Relaxed structures: SiBi4Te7

Hydrostatic pressure was applied to SiBi4Te7. The atoms and the lattice relaxed at each pressure.

SiBi4Te7 (P-3m1), relaxed in BEEF-vdW (VASP):
{"group": "P-3m1", "cell": {"a": 4.421, "c": 25.04}, "sites": [["Bi", "2d", "1/3", "2/3", 0.149], ["Bi", "2d", "1/3", "2/3", 0.4159], ["Si", "1a", 0, 0, 0], ["Te", "1b", 0, 0, 0.5], ["Te", "2c", 0, 0, 0.2194], ["Te", "2d", "1/3", "2/3", 0.6544], ["Te", "2d", "1/3", "2/3", 0.9368]]}

SiBi4Te7 (P-3m1), at 2 GPa, relaxed in r2SCAN+rVV10 (VASP):
{"group": "P-3m1", "cell": {"a": 4.288, "c": 23.752}, "sites": [["Bi", "2d", "1/3", "2/3", 0.1526], ["Bi", "2d", "1/3", "2/3", 0.4137], ["Si", "1a", 0, 0, 0], ["Te", "1b", 0, 0, 0.5], ["Te", "2c", 0, 0, 0.2267], ["Te", "2d", "1/3", "2/3", 0.6602], ["Te", "2d", "1/3", "2/3", 0.9351]]}

SiBi4Te7 (P-3m1), at 2 GPa, relaxed in rev-vdW-DF2 (VASP):
{"group": "P-3m1", "cell": {"a": 4.304, "c": 23.489}, "sites": [["Bi", "2d", "1/3", "2/3", 0.1541], ["Bi", "2d", "1/3", "2/3", 0.4127], ["Si", "1a", 0, 0, 0], ["Te", "1b", 0, 0, 0.5], ["Te", "2c", 0, 0, 0.23], ["Te", "2d", "1/3", "2/3", 0.6631], ["Te", "2d", "1/3", "2/3", 0.9344]]}

SiBi4Te7 (P-3m1), at 2 GPa, relaxed in BEEF-vdW (VASP):
{"group": "P-3m1", "cell": {"a": 4.357, "c": 24.08}, "sites": [["Bi", "2d", "1/3", "2/3", 0.1523], ["Bi", "2d", "1/3", "2/3", 0.4136], ["Si", "1a", 0, 0, 0], ["Te", "1b", 0, 0, 0.5], ["Te", "2c", 0, 0, 0.226], ["Te", "2d", "1/3", "2/3", 0.66], ["Te", "2d", "1/3", "2/3", 0.9357]]}

SiBi4Te7 (P-3m1), at 4 GPa, relaxed in r2SCAN+rVV10 (VASP):
{"group": "P-3m1", "cell": {"a": 4.241, "c": 23.364}, "sites": [["Bi", "2d", "1/3", "2/3", 0.1535], ["Bi", "2d", "1/3", "2/3", 0.4129], ["Si", "1a", 0, 0, 0], ["Te", "1b", 0, 0, 0.5], ["Te", "2c", 0, 0, 0.2292], ["Te", "2d", "1/3", "2/3", 0.6626], ["Te", "2d", "1/3", "2/3", 0.9349]]}

SiBi4Te7 (P-3m1), at 4 GPa, relaxed in rev-vdW-DF2 (VASP):
{"group": "P-3m1", "cell": {"a": 4.251, "c": 23.201}, "sites": [["Bi", "2d", "1/3", "2/3", 0.1544], ["Bi", "2d", "1/3", "2/3", 0.4122], ["Si", "1a", 0, 0, 0], ["Te", "1b", 0, 0, 0.5], ["Te", "2c", 0, 0, 0.2316], ["Te", "2d", "1/3", "2/3", 0.6649], ["Te", "2d", "1/3", "2/3", 0.9345]]}

SiBi4Te7 (P-3m1), at 4 GPa, relaxed in BEEF-vdW (VASP):
{"group": "P-3m1", "cell": {"a": 4.3, "c": 23.641}, "sites": [["Bi", "2d", "1/3", "2/3", 0.1532], ["Bi", "2d", "1/3", "2/3", 0.4127], ["Si", "1a", 0, 0, 0], ["Te", "1b", 0, 0, 0.5], ["Te", "2c", 0, 0, 0.2287], ["Te", "2d", "1/3", "2/3", 0.6627], ["Te", "2d", "1/3", "2/3", 0.9356]]}

SiBi4Te7 (P-3m1), at 8 GPa, relaxed in r2SCAN+rVV10 (VASP):
{"group": "P-3m1", "cell": {"a": 4.157, "c": 22.909}, "sites": [["Bi", "2d", "1/3", "2/3", 0.1539], ["Bi", "2d", "1/3", "2/3", 0.4121], ["Si", "1a", 0, 0, 0], ["Te", "1b", 0, 0, 0.5], ["Te", "2c", 0, 0, 0.2317], ["Te", "2d", "1/3", "2/3", 0.6656], ["Te", "2d", "1/3", "2/3", 0.9352]]}

SiBi4Te7 (P-3m1), at 8 GPa, relaxed in rev-vdW-DF2 (VASP):
{"group": "P-3m1", "cell": {"a": 4.159, "c": 22.856}, "sites": [["Bi", "2d", "1/3", "2/3", 0.1543], ["Bi", "2d", "1/3", "2/3", 0.4117], ["Si", "1a", 0, 0, 0], ["Te", "1b", 0, 0, 0.5], ["Te", "2c", 0, 0, 0.2333], ["Te", "2d", "1/3", "2/3", 0.6672], ["Te", "2d", "1/3", "2/3", 0.935]]}

SiBi4Te7 (P-3m1), at 8 GPa, relaxed in BEEF-vdW (VASP):
{"group": "P-3m1", "cell": {"a": 4.201, "c": 23.14}, "sites": [["Bi", "2d", "1/3", "2/3", 0.1536], ["Bi", "2d", "1/3", "2/3", 0.4119], ["Si", "1a", 0, 0, 0], ["Te", "1b", 0, 0, 0.5], ["Te", "2c", 0, 0, 0.2314], ["Te", "2d", "1/3", "2/3", 0.6658], ["Te", "2d", "1/3", "2/3", 0.9358]]}
